Relaxed structures: PtSe2

In strained PtSe2, one Pt atom in 9 was replaced by V, Cr or Nb. All runs used one cell of 27 atoms, in which the atoms and the lattice normal to the strained plane relaxed.

PtSe2 (P-3m1), under +1.5% of biaxial strain in the (0001) plane, relaxed in rev-vdW-DF2 (VASP):
{"group": "P-3m1", "cell": {"a": 3.83, "c": 4.896}, "sites": [["Pt", "1a", 0, 0, 0], ["Se", "2d", "1/3", "2/3", 0.2593]]}

V substituting for Pt in PtSe2 (P-3m1), under +1.5% of biaxial strain in the (0001) plane, 1 in 9, spin-polarized, relaxed in rev-vdW-DF2 (VASP):
{"group": "R-3m", "cell": {"a": 11.491, "c": 14.876}, "sites": [["Pt", "6c", 0, 0, 0.3321], ["Pt", "18f", 0, 0.3333, 0], ["Se", "18h", 0.11, 0.2201, 0.914], ["Se", "18h", 0.111, 0.5555, 0.9138], ["Se", "18h", 0.1111, 0.5555, 0.2488], ["V", "3a", 0, 0, 0]]}

Cr substituting for Pt in PtSe2 (P-3m1), under +1.5% of biaxial strain in the (0001) plane, 1 in 9, spin-polarized, relaxed in rev-vdW-DF2 (VASP):
{"group": "R-3m", "cell": {"a": 11.491, "c": 14.808}, "sites": [["Cr", "3a", 0, 0, 0], ["Pt", "6c", 0, 0, 0.3326], ["Pt", "18f", 0, 0.3328, 0], ["Se", "18h", 0.1097, 0.2193, 0.9143], ["Se", "18h", 0.1107, 0.5553, 0.2485], ["Se", "18h", 0.1108, 0.5554, 0.9139]]}

Nb substituting for Pt in PtSe2 (P-3m1), under +1.5% of biaxial strain in the (0001) plane, 1 in 9, relaxed in rev-vdW-DF2 (VASP):
27
Lattice="5.7454 -3.3098 -5.0244 5.7454 3.3098 5.0244 0 -6.6414 5.0358" pbc="T T T"
Se 2.014 -1.083 -1.448
Se 9.461 -1.083 -1.448
Se 5.738 -1.074 -1.281
Se 5.738 -7.914 -1.206
Se 3.801 -4.393 -1.249
Se 7.675 -4.393 -1.249
Pt 7.638 -6.652 0.006
Pt 5.738 -3.293 0.001
Pt 1.874 -3.217 0.029
Pt 9.602 -3.217 0.029
Se 5.738 -5.53 1.263
Se 3.833 -2.162 1.281
Se 7.643 -2.162 1.281
Se 3.828 -4.392 3.762
Se 7.648 -4.392 3.762
Se 5.738 -1.045 3.77
Pt 3.843 -6.602 5.021
Pt 7.633 -6.602 5.02
Pt 5.738 -3.273 5.044
Pt 9.583 -3.342 5.03
Nb 5.738 2.782 4.964
Se 1.835 -5.599 6.272
Se 9.641 -5.599 6.272
Se 5.738 -5.491 6.315
Se 3.81 -2.155 6.299
Se 7.666 -2.155 6.299
Se 5.738 0.996 6.681
